Sc3Hf (Pmmn)

This crystal was modelled from Sc3Zr (Pmmn) by replacing Zr by Hf.

r2SCAN: meta-GGA DFT (our DFT code), gave the structure
HSE06: hybrid DFT (our DFT code), relaxed for itself
PBEsol: plane-wave DFT (our DFT code), relaxed for itself
MACE-MPA-0: machine-learned potential, relaxed for itself

Computing times, on virtual CPUs of a shared AMD EPYC server
Method | k-points | One run
r2SCAN (our DFT code) | 8×6×7 | 1.8 min on 1 CPU
PBEsol (our DFT code) | 8×6×7 | 54 s on 1 CPU
OFR2 (VASP) | 8×6×7 | not given
HSE06 (our DFT code) | 7×5×6 | 57 s on 8 CPUs
MACE-MPA-0 | n/a | under 1 s on 1 CPU
One run is the wall time to compute the 8-atom cell from scratch, at fixed geometry with those k-points, plus any analysis of its bands, orbitals and charges, which differs between methods.

HSE06 tends to make a metal's bands too wide and its moments too large, so a GGA is often nearer to measurement. The density of states is a broadened average over interpolated bands, and can be 20% or more from the value at the Fermi level itself.

The crystal is orthorhombic (Pmmn). Its primitive cell in POSCAR format:
Sc3Hf
1.0
5.1028 0 0
0 6.5718 0
0 0 5.698
Sc Hf
6 2
Direct
0.5 0.5 0.1613
0 0 0.8387
0.5 0.7518 0.6678
0 0.7482 0.3322
0.5 0.2482 0.6678
0 0.2518 0.3322
0.5 0 0.165
0 0.5 0.835

At 0 K, PBEsol finds no imaginary vibration at the zone centre. In r2SCAN it is unstable against its elements.

Formation energy (eV/atom): r2SCAN gives 0.031, HSE06 gives 0.017, PBEsol gives 0.025, MACE-MPA-0 gives 0.011
Volume per atom (Å³): r2SCAN gives 23.88, HSE06 gives 24.28, PBEsol gives 22.79, MACE-MPA-0 gives 23.20
Bulk modulus (GPa): r2SCAN gives 67, PBEsol gives 70, MACE-MPA-0 gives 61
Density of states within 0.4 eV of E_F (states/eV per atom): r2SCAN gives 1.44, HSE06 gives 1.15, PBEsol gives 1.48
Shear modulus (GPa): r2SCAN gives 37, PBEsol gives 41, MACE-MPA-0 gives 45
Debye temperature from elasticity (K): r2SCAN gives 300, PBEsol gives 311, MACE-MPA-0 gives 328

It has no band gap in r2SCAN, and the states at the Fermi level are mainly Sc d and Hf d. It has none in HSE06 either.